Relaxed structures: Ni2TlS2

The outermost plane of S on both faces of a (101) film of Ni2TlS2 was replaced by O or Se. The film has 10 atoms in its cell. They relaxed, at the in-plane lattice that an earlier step gave it.

A (101) film of Ni2TlS2, about 7 Å thick, relaxed in PBEsol (VASP):
10
Lattice="3.7181 0 0 -1.8591 6.5383 0 0 0 19.0289" pbc="T T F"
S 1.859 1.466 6.385
Ni 0 2.12 7.074
Tl 1.859 5.733 7.615
Ni 1.859 2.069 8.642
S 0 3.128 8.993
S 1.859 0.259 10.036
Ni 0 1.318 10.387
Tl 1.859 4.192 11.414
Ni 1.859 1.267 11.955
S 0 1.921 12.644

A (101) film of Ni2TlS2, about 7 Å thick, relaxed in PBE (SIESTA):
10
Lattice="3.7181 0 0 -1.8591 6.5383 0 0 0 19.0289" pbc="T T F"
S 1.859 1.755 6.295
Ni 0 2.415 7.084
Tl 1.859 5.734 7.278
Ni 1.859 2.129 8.673
S 0 3.235 9.134
S 1.859 0.152 9.895
Ni 0 1.258 10.356
Tl 1.859 4.191 11.751
Ni 1.859 0.972 11.945
S 0 1.632 12.734

A (101) film of Ni2TlS2, about 7 Å thick, with O for the outermost S, spin-polarized, relaxed in PBEsol (VASP):
10
Lattice="3.7181 0 0 -1.8591 6.5383 0 0 0 19.2562" pbc="T T F"
O 1.859 1.836 6.778
Ni 0 1.914 7.017
Tl 1.859 5.882 8.029
Ni 1.859 1.789 8.705
S 0 3.053 8.878
S 1.859 0.334 10.379
Ni 0 1.598 10.551
Tl 1.859 4.044 11.228
Ni 1.859 1.473 12.239
O 0 1.551 12.478

A (101) film of Ni2TlS2, about 7 Å thick, with O for the outermost S, spin-polarized, relaxed in PBE (SIESTA) (doubtful):
10
Lattice="3.7181 0 0 -1.8591 6.5383 0 0 0 19.2562" pbc="T T F"
O 1.859 1.94 6.77
Ni 0 2.035 7.06
Tl 1.859 5.762 7.718
Ni 1.859 1.951 8.768
S 0 3.238 9.047
S 1.859 0.149 10.209
Ni 0 1.436 10.488
Tl 1.859 4.163 11.538
Ni 1.859 1.352 12.196
O 0 1.447 12.486

A (101) film of Ni2TlS2, about 7 Å thick, with Se for the outermost S, relaxed in PBEsol (VASP):
10
Lattice="3.7181 0 0 -1.8591 6.5383 0 0 0 19.2562" pbc="T T F"
Se 1.859 2.28 6.533
Tl 1.859 5.467 7.338
Ni 0 3.119 7.48
Ni 1.859 2.296 8.926
S 1.859 0.174 9.641
S 0 3.213 9.616
Ni 0 1.091 10.33
Ni 1.859 0.268 11.776
Tl 1.859 4.458 11.918
Se 0 1.107 12.724

A (101) film of Ni2TlS2, about 7 Å thick, with Se for the outermost S, relaxed in PBE (SIESTA):
10
Lattice="3.7181 0 0 -1.8591 6.5383 0 0 0 19.2562" pbc="T T F"
Se 1.859 1.968 6.32
Tl 1.859 5.353 7.215
Ni 0 2.838 7.345
Ni 1.859 2.207 8.867
S 0 3.273 9.486
S 1.859 0.114 9.771
Ni 0 1.18 10.389
Ni 1.859 0.549 11.911
Tl 1.859 4.573 12.041
Se 0 1.419 12.936
